Relaxed structures: RbAlSbH

Films of RbAlSbH with (11-20) faces were cut to different thicknesses. Each has the bulk's composition, and bare surfaces. Indices refer to the conventional cell of the ordered crystal (R3m). The in-plane lattice was held at the bulk's, and all atoms relaxed.

RbAlSbH (R3m), relaxed in HSE06:
{"group": "R3m", "cell": {"a": 4.394, "c": 19.841}, "sites": [["Al", "3a", 0, 0, 0.4822], ["H", "3a", 0, 0, 0.3986], ["Rb", "3a", 0, 0, 0.9996], ["Sb", "3a", 0, 0, 0.1942]]}

The (11-20) surface of RbAlSbH (R3m), 4.4 Å film, relaxed in HSE06:
8
Lattice="7.0828 0.034 0 -2.759 7.0914 0 0 0 15.1859" pbc="T T F"
Rb 5.539 3.821 6.103
Sb 2.263 5.371 6.347
H 0.371 2.459 7.494
Al 1.852 3.136 7.566
Al 0.472 6.681 7.62
H -1.008 6.005 7.692
Sb 3.643 1.825 8.839
Rb 6.919 0.276 9.083

The (11-20) surface of RbAlSbH (R3m), 4.4 Å film, relaxed in PBEsol:
8
Lattice="6.9634 0.0011 0 -2.7452 7.0562 0 0 0 15.1859" pbc="T T F"
Rb 5.448 3.74 6.116
Sb 2.246 5.312 6.342
H 0.29 2.476 7.621
Al 1.804 3.114 7.613
H -1.083 6.004 7.565
Al 0.432 6.642 7.572
Sb 3.618 1.783 8.844
Rb 6.821 0.212 9.07

The (11-20) surface of RbAlSbH (R3m), 4.4 Å film, relaxed in r2SCAN:
8
Lattice="7.0706 0.0269 0 -2.7613 7.0976 0 0 0 15.1859" pbc="T T F"
Rb 5.529 3.816 6.085
Sb 2.259 5.379 6.354
H 0.364 2.454 7.482
Al 1.841 3.135 7.562
Al 0.46 6.684 7.624
H -1.016 6.002 7.704
Sb 3.64 1.83 8.832
Rb 6.909 0.267 9.101

The (11-20) surface of RbAlSbH (R3m), 8.7 Å film, relaxed in HSE06:
16
Lattice="7.0828 0.034 0 -2.759 7.0914 0 0 0 19.5577" pbc="T T F"
Rb 5.521 3.897 6.234
Sb 2.014 5.244 6.19
Al 1.773 3.576 8.192
Al 0.711 6.206 8.247
H 0.249 2.995 8.408
H -0.803 5.6 8.44
Rb -0.029 0.321 8.667
Sb 3.531 1.7 8.992
Sb 2.151 5.246 10.566
Rb -1.409 3.867 10.891
H 0.577 2.055 11.118
H -1.13 6.541 11.15
Al 2.091 2.66 11.311
Al 3.153 0.03 11.366
Rb 6.901 0.351 13.324
Sb 3.393 1.698 13.368

The (11-20) surface of RbAlSbH (R3m), 8.7 Å film, relaxed in PBEsol:
16
Lattice="6.9634 0.0011 0 -2.7452 7.0562 0 0 0 19.5577" pbc="T T F"
Sb 1.963 5.209 6.202
Rb 5.404 3.827 6.317
Al 1.733 3.559 8.222
Al 0.674 6.152 8.276
H 0.193 2.985 8.468
H -0.848 5.532 8.494
Rb -0.009 0.33 8.667
Sb 3.503 1.686 8.981
Sb 2.131 5.214 10.576
Rb -1.381 3.858 10.891
H 0.525 2.004 11.063
H -1.18 6.513 11.089
Al 3.106 0.031 11.336
Al 2.046 2.624 11.282
Rb 6.776 0.299 13.24
Sb 3.336 1.68 13.356

The (11-20) surface of RbAlSbH (R3m), 8.7 Å film, relaxed in r2SCAN:
16
Lattice="7.0706 0.0269 0 -2.7613 7.0976 0 0 0 19.5577" pbc="T T F"
Sb 2.015 5.256 6.195
Rb 5.503 3.852 6.25
Al 1.771 3.593 8.203
Al 0.697 6.204 8.248
H 0.25 3.006 8.411
H -0.817 5.6 8.441
Rb -0.028 0.33 8.68
Sb 3.525 1.699 8.975
Sb 2.145 5.248 10.583
Rb -1.409 3.879 10.878
H 0.564 2.051 11.117
H -1.131 6.555 11.146
Al 2.078 2.655 11.309
Al 3.152 0.045 11.355
Rb 6.883 0.303 13.308
Sb 3.396 1.707 13.363

The (11-20) surface of RbAlSbH (R3m), 13.1 Å film, relaxed in HSE06:
24
Lattice="7.0828 0.034 0 -2.759 7.0914 0 0 0 23.9295" pbc="T T F"
Rb 5.608 3.637 6.218
Sb 2.095 4.91 6.251
Al 0.691 6.206 7.952
H -0.774 5.535 8.279
Rb -0.052 0.155 8.517
Al 1.762 3.506 8.484
H 0.253 2.86 8.638
Sb 3.639 1.608 8.81
Sb 2.127 5.172 10.685
Rb -1.422 3.858 10.776
Al 3.143 0.164 11.012
H -1.16 6.682 10.971
Al 1.764 3.71 12.918
H 0.219 3.136 12.958
Rb -0.043 0.312 13.153
Sb 3.507 1.626 13.244
Sb 2.259 5.154 15.119
H -1.127 6.406 15.292
Rb -1.431 3.701 15.413
Al 0.383 7.052 15.445
H 0.605 1.989 15.651
Al 2.07 2.66 15.978
Rb 6.988 0.091 17.712
Sb 3.474 1.364 17.678

The (11-20) surface of RbAlSbH (R3m), 13.1 Å film, relaxed in PBEsol:
24
Lattice="6.9634 0.0011 0 -2.7452 7.0562 0 0 0 23.9295" pbc="T T F"
Rb 5.489 3.607 6.308
Sb 2.033 4.89 6.282
Al 0.684 6.091 8.121
H -0.815 5.439 8.413
Rb -0.013 0.165 8.5
Al 1.73 3.452 8.48
H 0.2 2.829 8.682
Sb 3.612 1.59 8.834
Sb 2.086 5.173 10.666
Rb -1.421 3.857 10.795
Al 3.075 0.178 11.034
H -1.222 6.647 10.983
H 0.15 3.119 12.947
Al 1.702 3.707 12.896
Rb -0.048 0.329 13.134
Sb 3.459 1.645 13.264
Sb 2.239 5.118 15.095
H -1.173 6.357 15.247
Rb -1.385 3.693 15.43
Al 0.358 6.98 15.45
H 0.557 1.911 15.516
Al 2.056 2.563 15.809
Rb 6.862 0.079 17.621
Sb 3.406 1.362 17.647

The (11-20) surface of RbAlSbH (R3m), 13.1 Å film, relaxed in r2SCAN:
24
Lattice="7.0706 0.0269 0 -2.7613 7.0976 0 0 0 23.9295" pbc="T T F"
Rb 5.592 3.61 6.227
Sb 2.091 4.922 6.255
Al 0.685 6.177 7.994
H -0.79 5.52 8.296
Rb -0.04 0.165 8.512
Al 1.768 3.507 8.48
H 0.258 2.867 8.647
Sb 3.635 1.6 8.8
Sb 2.118 5.192 10.685
Rb -1.435 3.867 10.775
Al 3.13 0.175 11.012
H -1.173 6.696 10.975
Al 1.749 3.724 12.918
H 0.208 3.147 12.954
Rb -0.055 0.318 13.154
Sb 3.499 1.643 13.245
Sb 2.254 5.149 15.13
H -1.122 6.416 15.282
Rb -1.421 3.714 15.417
Al 0.387 7.056 15.45
H 0.59 1.971 15.633
Al 2.066 2.628 15.936
Rb 6.973 0.061 17.702
Sb 3.472 1.374 17.674

The (11-20) surface of RbAlSbH (R3m), 17.5 Å film, relaxed in HSE06:
32
Lattice="7.0828 0.034 0 -2.759 7.0914 0 0 0 28.3013" pbc="T T F"
Rb 5.662 3.542 6.187
Sb 2.155 4.837 6.262
Al 0.667 6.209 7.797
H -0.774 5.506 8.158
Al 1.765 3.478 8.528
Rb 7.018 0.114 8.555
H 0.258 2.813 8.626
Sb 3.644 1.557 8.737
Rb -1.401 3.777 10.749
Sb 2.13 5.054 10.763
Al 3.199 0.087 10.949
H -1.114 6.62 10.907
Rb -0.06 0.184 13.02
H 0.22 3.002 13.035
Al 1.761 3.604 13.015
Sb 3.566 1.602 13.124
Sb 2.186 5.148 15.177
Al 3.14 0.059 15.286
Rb -1.44 3.73 15.281
H -1.159 6.548 15.266
H 0.265 3.074 17.394
Al 1.82 3.633 17.352
Sb 3.509 1.508 17.539
Rb -0.021 0.231 17.552
Sb 2.264 5.103 19.564
Rb 5.639 3.66 19.746
H -1.122 6.359 19.676
Al 0.385 7.024 19.774
H 0.606 1.96 20.143
Al 2.046 2.664 20.505
Sb 3.535 1.292 22.039
Rb 4.282 7.087 22.114

The (11-20) surface of RbAlSbH (R3m), 17.5 Å film, relaxed in PBEsol:
32
Lattice="6.9634 0.0011 0 -2.7452 7.0562 0 0 0 28.3013" pbc="T T F"
Rb 5.543 3.519 6.295
Sb 2.089 4.809 6.313
Al 0.694 6.045 8.073
H -0.788 5.367 8.392
Rb -0.002 0.077 8.537
Al 1.745 3.392 8.527
H 0.218 2.751 8.687
Sb 3.636 1.525 8.784
Sb 2.085 5.05 10.741
Rb -1.398 3.779 10.771
H -1.167 6.587 10.945
Al 3.136 0.115 10.999
Rb -0.077 0.23 13.007
H 0.122 3.008 13.025
Al 1.674 3.612 13
Sb 3.499 1.637 13.163
Sb 2.126 5.165 15.138
Al 3.047 0.084 15.301
Rb -1.45 3.758 15.294
H -1.251 6.536 15.276
Al 1.764 3.643 17.303
H 0.206 3.059 17.357
Rb -0.025 0.251 17.53
Sb 3.457 1.522 17.56
Sb 2.263 5.053 19.517
H -1.154 6.279 19.614
Rb -1.375 3.605 19.765
Al 0.373 6.92 19.775
H 0.584 1.839 19.909
Al 2.066 2.517 20.228
Sb 3.461 1.281 21.988
Rb 4.171 7.048 22.006

The (11-20) surface of RbAlSbH (R3m), 17.5 Å film, relaxed in r2SCAN:
32
Lattice="7.0706 0.0269 0 -2.7613 7.0976 0 0 0 28.3013" pbc="T T F"
Rb 5.651 3.503 6.186
Sb 2.163 4.848 6.258
Al 0.648 6.202 7.784
H -0.79 5.497 8.148
Al 1.764 3.489 8.527
Rb 7.011 0.117 8.568
H 0.257 2.828 8.622
Sb 3.631 1.549 8.72
Rb -1.408 3.78 10.744
Sb 2.126 5.06 10.768
Al 3.193 0.086 10.942
H -1.121 6.623 10.905
Rb -0.062 0.186 13.019
H 0.214 3.007 13.039
Al 1.753 3.607 13.02
Sb 3.561 1.604 13.118
Sb 2.18 5.153 15.183
Al 3.134 0.058 15.282
Rb -1.442 3.735 15.282
H -1.167 6.555 15.262
H 0.26 3.074 17.396
Al 1.812 3.635 17.359
Sb 3.507 1.511 17.533
Rb -0.028 0.231 17.557
Sb 2.25 5.098 19.581
Rb 5.63 3.665 19.734
H -1.124 6.376 19.68
Al 0.384 7.038 19.774
H 0.591 1.948 20.154
Al 2.029 2.653 20.517
Sb 3.544 1.299 22.043
Rb 4.271 7.052 22.115
